Relaxed structures: Al2CS

Shear strain was applied to Al2CS between [001] and [110]. The strain is the decrease of the right angle between them, in hundredths of a radian. Indices refer to the conventional cell of the ordered crystal (P-4m2). Only the atoms relaxed in the strained cells.

Al2CS (P-4m2), relaxed in MS2 (GPAW):
{"group": "P-4m2", "cell": {"a": 3.442, "c": 5.128}, "sites": [["Al", "2g", 0, 0.5, 0.1891], ["C", "1a", 0, 0, 0], ["S", "1c", 0.5, 0.5, 0.5]]}

Al2CS (P-4m2), relaxed in LDA (SIESTA):
{"group": "P-4m2", "cell": {"a": 3.423, "c": 5.11}, "sites": [["Al", "2g", 0, 0.5, 0.1888], ["C", "1a", 0, 0, 0], ["S", "1c", 0.5, 0.5, 0.5]]}

Al2CS (P-4m2), +2.25% shear strain between [001] and [110], relaxed in r2SCAN (VASP):
{"group": "C2", "cell": {"a": 4.866, "b": 4.866, "c": 5.124, "beta": 91.29}, "sites": [["Al", "4c", 0.2479, 0.7514, 0.8113], ["C", "2a", 0, 0, 0], ["S", "2b", 0, 0.4972, 0.5]]}

Al2CS (P-4m2), +2.25% shear strain between [001] and [110], relaxed in PBEsol (Quantum ESPRESSO):
{"group": "C2", "cell": {"a": 4.864, "b": 4.864, "c": 5.129, "beta": 91.29}, "sites": [["Al", "4c", 0.2478, 0.7515, 0.8115], ["C", "2a", 0, 0.0001, 0], ["S", "2b", 0, 0.4968, 0.5]]}

Al2CS (P-4m2), +2.25% shear strain between [001] and [110], relaxed in MS2 (GPAW):
{"group": "C2", "cell": {"a": 4.868, "b": 4.868, "c": 5.128, "beta": 91.29}, "sites": [["Al", "4c", 0.2479, 0.7514, 0.8109], ["C", "2a", 0, 0, 0], ["S", "2b", 0, 0.4971, 0.5]]}

Al2CS (P-4m2), +2.25% shear strain between [001] and [110], relaxed in LDA (SIESTA):
{"group": "C2", "cell": {"a": 4.841, "b": 4.84, "c": 5.111, "beta": 91.29}, "sites": [["Al", "4c", 0.2477, 0.7516, 0.8112], ["C", "2a", 0, 0.0002, 0], ["S", "2b", 0, 0.4966, 0.5]]}

Al2CS (P-4m2), +4.5% shear strain between [001] and [110], relaxed in r2SCAN (VASP):
{"group": "C2", "cell": {"a": 4.867, "b": 4.866, "c": 5.125, "beta": 92.58}, "sites": [["Al", "4c", 0.2457, 0.7527, 0.8114], ["C", "2a", 0, 0.0001, 0], ["S", "2b", 0, 0.4944, 0.5]]}

Al2CS (P-4m2), +4.5% shear strain between [001] and [110], relaxed in PBEsol (Quantum ESPRESSO):
{"group": "C2", "cell": {"a": 4.865, "b": 4.864, "c": 5.13, "beta": 92.58}, "sites": [["Al", "4c", 0.2455, 0.753, 0.8115], ["C", "2a", 0, 0.0003, 0], ["S", "2b", 0, 0.4937, 0.5]]}

Al2CS (P-4m2), +4.5% shear strain between [001] and [110], relaxed in MS2 (GPAW):
{"group": "C2", "cell": {"a": 4.869, "b": 4.868, "c": 5.129, "beta": 92.58}, "sites": [["Al", "4c", 0.2459, 0.7529, 0.8109], ["C", "2a", 0, 0.0001, 0], ["S", "2b", 0, 0.4942, 0.5]]}

Al2CS (P-4m2), +4.5% shear strain between [001] and [110], relaxed in LDA (SIESTA):
{"group": "C2", "cell": {"a": 4.842, "b": 4.84, "c": 5.112, "beta": 92.58}, "sites": [["Al", "4c", 0.2453, 0.7532, 0.8111], ["C", "2a", 0, 0.0005, 0], ["S", "2b", 0, 0.4932, 0.5]]}

Al2CS (P-4m2), +6.75% shear strain between [001] and [110], relaxed in r2SCAN (VASP):
{"group": "C2", "cell": {"a": 4.868, "b": 4.866, "c": 5.127, "beta": 93.87}, "sites": [["Al", "4c", 0.2436, 0.7541, 0.8114], ["C", "2a", 0, 0.0001, 0], ["S", "2b", 0, 0.4917, 0.5]]}

Al2CS (P-4m2), +6.75% shear strain between [001] and [110], relaxed in PBEsol (Quantum ESPRESSO):
{"group": "C2", "cell": {"a": 4.866, "b": 4.864, "c": 5.131, "beta": 93.87}, "sites": [["Al", "4c", 0.2433, 0.7545, 0.8114], ["C", "2a", 0, 0.0004, 0], ["S", "2b", 0, 0.4905, 0.5]]}

Al2CS (P-4m2), +6.75% shear strain between [001] and [110], relaxed in MS2 (GPAW):
{"group": "C2", "cell": {"a": 4.871, "b": 4.868, "c": 5.131, "beta": 93.87}, "sites": [["Al", "4c", 0.2438, 0.7543, 0.8109], ["C", "2a", 0, 0.0001, 0], ["S", "2b", 0, 0.4913, 0.5]]}

Al2CS (P-4m2), +6.75% shear strain between [001] and [110], relaxed in LDA (SIESTA):
{"group": "C2", "cell": {"a": 4.843, "b": 4.84, "c": 5.113, "beta": 93.87}, "sites": [["Al", "4c", 0.243, 0.7547, 0.8111], ["C", "2a", 0, 0.0008, 0], ["S", "2b", 0, 0.4898, 0.5]]}
